Relaxed structures: Sc4C3

In Sc4C3, every Sc atom was replaced by Y, La or Lu. Each began in the structure of Sc4C3, and the atoms and the lattice relaxed within its symmetry.

Sc4C3 (I-43d), relaxed in r2SCAN:
{"group": "I-43d", "cell": {"a": 7.203}, "sites": [["C", "12b", 0, 0.25, 0.875], ["Sc", "16c", 0.0492, 0.4508, 0.5492]]}

Sc4C3 (I-43d), relaxed in HISS:
{"group": "I-43d", "cell": {"a": 7.176}, "sites": [["C", "12b", 0, 0.25, 0.875], ["Sc", "16c", 0.0488, 0.4512, 0.5488]]}

Y4C3 (I-43d), unstable to distortion according to a learned potential, relaxed in HISS:
{"group": "I-43d", "cell": {"a": 7.844}, "sites": [["C", "12b", 0, 0.25, 0.875], ["Y", "16c", 0.0449, 0.4551, 0.5449]]}

La4C3 (I-43d), unstable to distortion according to a learned potential, relaxed in r2SCAN:
{"group": "I-43d", "cell": {"a": 8.507}, "sites": [["C", "12b", 0, 0.25, 0.875], ["La", "16c", 0.0365, 0.4635, 0.5365]]}

La4C3 (I-43d), unstable to distortion according to a learned potential, relaxed in PBEsol:
{"group": "I-43d", "cell": {"a": 8.292}, "sites": [["C", "12b", 0, 0.25, 0.875], ["La", "16c", 0.0474, 0.4526, 0.5474]]}

La4C3 (I-43d), unstable to distortion according to a learned potential, relaxed in HISS:
{"group": "I-43d", "cell": {"a": 8.503}, "sites": [["C", "12b", 0, 0.25, 0.875], ["La", "16c", 0.0362, 0.4638, 0.5362]]}

Lu4C3 (I-43d), relaxed in r2SCAN:
{"group": "I-43d", "cell": {"a": 7.594}, "sites": [["C", "12b", 0, 0.25, 0.875], ["Lu", "16c", 0.046, 0.454, 0.546]]}

Lu4C3 (I-43d), relaxed in HISS:
{"group": "I-43d", "cell": {"a": 7.611}, "sites": [["C", "12b", 0, 0.25, 0.875], ["Lu", "16c", 0.0457, 0.4543, 0.5457]]}

Lu4C3 (I-43d), held on the lattice of Sc4C3, relaxed in r2SCAN:
{"group": "I-43d", "cell": {"a": 7.203}, "sites": [["C", "12b", 0, 0.25, 0.875], ["Lu", "16c", 0.0555, 0.4445, 0.5555]]}

Lu4C3 (I-43d), held on the lattice of Sc4C3, relaxed in PBEsol:
{"group": "I-43d", "cell": {"a": 7.132}, "sites": [["C", "12b", 0, 0.25, 0.875], ["Lu", "16c", 0.0573, 0.4427, 0.5573]]}

Lu4C3 (I-43d), held on the lattice of Sc4C3, relaxed in HISS:
{"group": "I-43d", "cell": {"a": 7.176}, "sites": [["C", "12b", 0, 0.25, 0.875], ["Lu", "16c", 0.0561, 0.4439, 0.5561]]}
